Mg3Cd3Zn2O8 (Pmm2)

The starting structure is that of Mg3ZnO4 (P4/mmm), with half of the Mg replaced by Cd in one ordered arrangement.

Method
Structure relaxed by r2SCAN in the program VASP. Also run on that structure: the hybrid HSE06@PBE (GPAW). Relaxed separately: PBE (VASP) and the machine-learned potential MACE-MPA-0.

Computing times, on virtual CPUs of a shared server
Method | k-points | One run
r2SCAN (VASP) | 8×3×4 | not given
r2SCAN (GPAW) | 8×3×4 | 21 min on 8 CPUs
PBE (VASP) | 8×3×4 | not given
LAK (VASP) | 8×3×4 | not given
HSE06@PBE (GPAW) | 5×2×2 | 10 min on 4 CPUs
MACE-MPA-0 | n/a | under 1 s on 1 CPU
One run is the wall time to compute the 16-atom cell from scratch, at fixed geometry with those k-points, plus any analysis of its bands, orbitals and charges, which differs between methods.

A machine-learned potential finds that this structure, once disturbed, distorts and gains at least 7 meV per atom.

Structure
The crystal is orthorhombic (Pmm2). Its primitive cell in POSCAR format:
Mg3Cd3Zn2O8
1.0
3.1033 0 0
0 8.8816 0
0 0 6.3442
O Mg Zn Cd
8 3 2 3
Direct
0 0.7661 0.0291
0.5 0 0.2603
0 0.2339 0.0291
0.5 0.5 0.2683
0 0.7487 0.4733
0.5 0 0.7447
0 0.2513 0.4733
0.5 0.5 0.7213
0.5 0.2408 0.256
0.5 0.7592 0.256
0 0.5 0.4866
0 0 0.0115
0 0 0.4916
0 0.5 0.004
0.5 0.2471 0.7474
0.5 0.7529 0.7474

Mg has 6 O at 2.08 to 2.30 Å; Zn has 6 O at 2.08 to 2.30 Å; Cd has 6 O at 2.20 to 2.37 Å.

Stability
At 0 K, MACE-MPA-0 finds it unstable, with imaginary vibration at the zone centre (down to 119i cm⁻¹).

Properties
Property | r2SCAN | HSE06@PBE | PBE | MACE-MPA-0
Band gap (eV) | 1.51 | 2.34 | 0.83 | n/a
Formation energy (eV/atom) | −1.938 | n/a | −1.673 | −1.802
Volume per atom (Å³) | 10.93 | n/a | 11.35 | 11.32
Harmonic-mean electron mass (m_e) | 0.236 | n/a | 0.189 | n/a
Harmonic-mean hole mass (m_e) | 2.14 | n/a | 2.44 | n/a

In r2SCAN the gap is indirect; the valence edge is mainly O p and Cd d.